Relaxed structures: CdSn5Se6

Films of CdSn5Se6 with (010) faces were cut to different thicknesses. Each has the bulk's composition, and bare surfaces. Indices refer to the conventional cell of the ordered crystal (C2/m). On the cubic axes of the simpler crystal in which Cd and Sn aren't told apart, (010) is of the type {110}. The in-plane lattice was held at the bulk's, and all atoms relaxed.

The (010) surface of CdSn5Se6 (C2/m), 6.3 Å film, relaxed in r2SCAN:
12
Lattice="7.3562 -0.0023 0 -2.449 6.91 0 0 0 17.2083" pbc="T T F"
Sn 0 0 6.603
Sn 2.454 3.454 6.601
Se 4.904 1.724 6.738
Se 0.003 5.184 6.738
Sn 3.678 -0.001 8.604
Se 1.25 1.712 8.604
Cd -1.225 3.455 8.604
Se 3.657 5.195 8.604
Se 4.904 1.724 10.471
Se 0.003 5.184 10.471
Sn 0 0 10.605
Sn 2.454 3.454 10.607

The (010) surface of CdSn5Se6 (C2/m), 6.3 Å film, relaxed in PBEsol:
12
Lattice="7.2639 -0.0004 0 -2.4166 6.8017 0 0 0 17.2083" pbc="T T F"
Sn 0 0 6.611
Sn 2.424 3.401 6.609
Se 4.848 1.706 6.745
Se -0.001 5.095 6.745
Sn 3.632 0 8.604
Se 1.229 1.691 8.604
Cd -1.208 3.401 8.604
Se 3.618 5.111 8.604
Se 4.848 1.706 10.464
Se -0.001 5.095 10.464
Sn 0 0 10.597
Sn 2.424 3.401 10.599

The (010) surface of CdSn5Se6 (C2/m), 12.5 Å film, relaxed in r2SCAN:
24
Lattice="7.3562 -0.0023 0 -2.449 6.91 0 0 0 23.4617" pbc="T T F"
Sn 2.454 3.454 6.343
Sn 0 0 6.367
Se 4.843 1.629 6.469
Se 0.064 5.279 6.469
Cd -1.225 3.455 7.919
Se 1.13 1.819 8.166
Se 3.778 5.089 8.166
Sn 3.678 -0.001 8.314
Sn 0 0 10.747
Se 4.937 1.807 10.831
Sn 2.454 3.454 10.829
Se -0.03 5.101 10.831
Sn 3.678 -0.001 12.633
Se 1.195 1.646 12.63
Se 3.713 5.262 12.63
Sn -1.225 3.455 12.715
Sn 2.454 3.454 15.148
Se 5.002 1.634 15.295
Se -0.095 5.274 15.295
Cd 0 0 15.543
Se 1.289 1.824 16.993
Se 3.618 5.084 16.993
Sn 3.678 -0.001 17.119
Sn -1.225 3.455 17.094

The (010) surface of CdSn5Se6 (C2/m), 12.5 Å film, relaxed in PBEsol:
24
Lattice="7.2639 -0.0004 0 -2.4166 6.8017 0 0 0 23.4617" pbc="T T F"
Sn 0 0 6.603
Se 4.824 1.656 6.609
Sn 2.424 3.401 6.572
Se 0.023 5.145 6.609
Cd -1.208 3.401 8.221
Sn 3.632 0 8.437
Se 1.141 1.78 8.435
Se 3.706 5.022 8.435
Se 4.879 1.791 10.741
Se -0.032 5.01 10.741
Sn 0 0 10.774
Sn 2.424 3.401 10.843
Sn 3.632 0 12.618
Se 1.177 1.61 12.721
Sn -1.208 3.401 12.688
Se 3.671 5.192 12.721
Se 4.914 1.621 15.026
Sn 2.424 3.401 15.024
Se -0.067 5.181 15.026
Cd 0 0 15.24
Sn 3.632 0 16.89
Se 1.232 1.744 16.853
Sn -1.208 3.401 16.859
Se 3.616 5.057 16.853

The (010) surface of CdSn5Se6 (C2/m), 18.8 Å film, relaxed in r2SCAN:
36
Lattice="7.3562 -0.0023 0 -2.449 6.91 0 0 0 29.7151" pbc="T T F"
Sn 0 0 6.532
Sn 2.454 3.454 6.513
Se 4.919 1.732 6.595
Se -0.012 5.176 6.595
Sn 3.678 -0.001 8.347
Se 1.182 1.779 8.374
Cd -1.225 3.455 8.36
Se 3.725 5.128 8.374
Se 4.988 1.863 10.639
Se -0.081 5.045 10.639
Sn 0 0 10.721
Sn 2.454 3.454 10.716
Sn -1.225 3.455 12.649
Sn 3.678 -0.001 12.758
Se 1.207 1.679 12.764
Se 3.7 5.229 12.764
Cd 0 0 14.858
Se 4.915 1.589 14.858
Sn 2.454 3.454 14.858
Se -0.007 5.319 14.858
Sn 3.678 -0.001 16.957
Se 1.207 1.679 16.952
Se 3.7 5.229 16.952
Sn -1.225 3.455 17.066
Sn 0 0 18.994
Sn 2.454 3.454 18.999
Se 4.988 1.863 19.076
Se -0.081 5.045 19.076
Se 1.182 1.779 21.341
Se 3.725 5.128 21.341
Sn 3.678 -0.001 21.368
Cd -1.225 3.455 21.355
Se 4.919 1.732 23.12
Se -0.012 5.176 23.12
Sn 0 0 23.183
Sn 2.454 3.454 23.202

The (010) surface of CdSn5Se6 (C2/m), 18.8 Å film, relaxed in PBEsol:
36
Lattice="7.2639 -0.0004 0 -2.4166 6.8017 0 0 0 29.7151" pbc="T T F"
Sn 0 0 6.635
Sn 2.424 3.401 6.618
Se 4.85 1.704 6.666
Se -0.003 5.098 6.666
Cd -1.208 3.401 8.411
Sn 3.632 0 8.472
Se 1.155 1.756 8.509
Se 3.693 5.046 8.509
Sn 0 0 10.743
Se 4.9 1.792 10.68
Sn 2.424 3.401 10.748
Se -0.052 5.009 10.68
Sn 3.632 0 12.743
Sn -1.208 3.401 12.726
Se 1.192 1.658 12.803
Se 3.655 5.144 12.803
Cd 0 0 14.858
Se 4.885 1.622 14.858
Sn 2.424 3.401 14.858
Se -0.038 5.18 14.858
Se 1.192 1.658 16.912
Se 3.655 5.144 16.912
Sn 3.632 0 16.972
Sn -1.208 3.401 16.989
Sn 0 0 18.972
Se 4.9 1.792 19.035
Sn 2.424 3.401 18.967
Se -0.052 5.009 19.035
Sn 3.632 0 21.243
Se 1.155 1.756 21.206
Se 3.693 5.046 21.206
Cd -1.208 3.401 21.305
Se 4.85 1.704 23.049
Se -0.003 5.098 23.049
Sn 0 0 23.08
Sn 2.424 3.401 23.098
